Relaxed structures: VRuAs

In VRuAs, every As atom was replaced by P or Bi. Each began in the structure of VRuAs, and the atoms and the lattice relaxed within its symmetry.

VRuAs (F-43m), relaxed in r2SCAN (our DFT code):
{"group": "F-43m", "cell": {"a": 5.75}, "sites": [["As", "4b", 0, 0, 0.5], ["Ru", "4c", 0.25, 0.25, 0.25], ["V", "4a", 0, 0, 0]]}

VRuAs (F-43m), relaxed in PBEsol (our DFT code):
{"group": "F-43m", "cell": {"a": 5.72}, "sites": [["As", "4b", 0, 0, 0.5], ["Ru", "4c", 0.25, 0.25, 0.25], ["V", "4a", 0, 0, 0]]}

VRuAs (F-43m), relaxed in WC (Quantum ESPRESSO):
{"group": "F-43m", "cell": {"a": 5.736}, "sites": [["As", "4b", 0, 0, 0.5], ["Ru", "4c", 0.25, 0.25, 0.25], ["V", "4a", 0, 0, 0]]}

VRuAs (F-43m), relaxed in r2SCAN+SOC (our DFT code):
{"group": "F-43m", "cell": {"a": 5.75}, "sites": [["As", "4b", 0, 0, 0.5], ["Ru", "4c", 0.25, 0.25, 0.25], ["V", "4a", 0, 0, 0]]}

VRuP (F-43m), relaxed in PBEsol (our DFT code):
{"group": "F-43m", "cell": {"a": 5.582}, "sites": [["P", "4b", 0, 0, 0.5], ["Ru", "4c", 0.25, 0.25, 0.25], ["V", "4a", 0, 0, 0]]}

VRuP (F-43m), relaxed in WC (Quantum ESPRESSO):
{"group": "F-43m", "cell": {"a": 5.593}, "sites": [["P", "4b", 0, 0, 0.5], ["Ru", "4c", 0.25, 0.25, 0.25], ["V", "4a", 0, 0, 0]]}

VRuBi (F-43m), relaxed in PBEsol (our DFT code):
{"group": "F-43m", "cell": {"a": 6.1}, "sites": [["Bi", "4b", 0, 0, 0.5], ["Ru", "4c", 0.25, 0.25, 0.25], ["V", "4a", 0, 0, 0]]}

VRuBi (F-43m), relaxed in WC (Quantum ESPRESSO):
{"group": "F-43m", "cell": {"a": 6.109}, "sites": [["Bi", "4b", 0, 0, 0.5], ["Ru", "4c", 0.25, 0.25, 0.25], ["V", "4a", 0, 0, 0]]}

VRuBi (F-43m), relaxed in r2SCAN+SOC (our DFT code):
{"group": "F-43m", "cell": {"a": 6.134}, "sites": [["Bi", "4b", 0, 0, 0.5], ["Ru", "4c", 0.25, 0.25, 0.25], ["V", "4a", 0, 0, 0]]}

VRuP (F-43m), held on the lattice of VRuAs, relaxed in r2SCAN (our DFT code):
{"group": "F-43m", "cell": {"a": 5.75}, "sites": [["P", "4b", 0, 0, 0.5], ["Ru", "4c", 0.25, 0.25, 0.25], ["V", "4a", 0, 0, 0]]}

VRuP (F-43m), held on the lattice of VRuAs, relaxed in PBEsol (our DFT code):
{"group": "F-43m", "cell": {"a": 5.72}, "sites": [["P", "4b", 0, 0, 0.5], ["Ru", "4c", 0.25, 0.25, 0.25], ["V", "4a", 0, 0, 0]]}

VRuP (F-43m), held on the lattice of VRuAs, relaxed in WC (Quantum ESPRESSO):
{"group": "F-43m", "cell": {"a": 5.736}, "sites": [["P", "4b", 0, 0, 0.5], ["Ru", "4c", 0.25, 0.25, 0.25], ["V", "4a", 0, 0, 0]]}
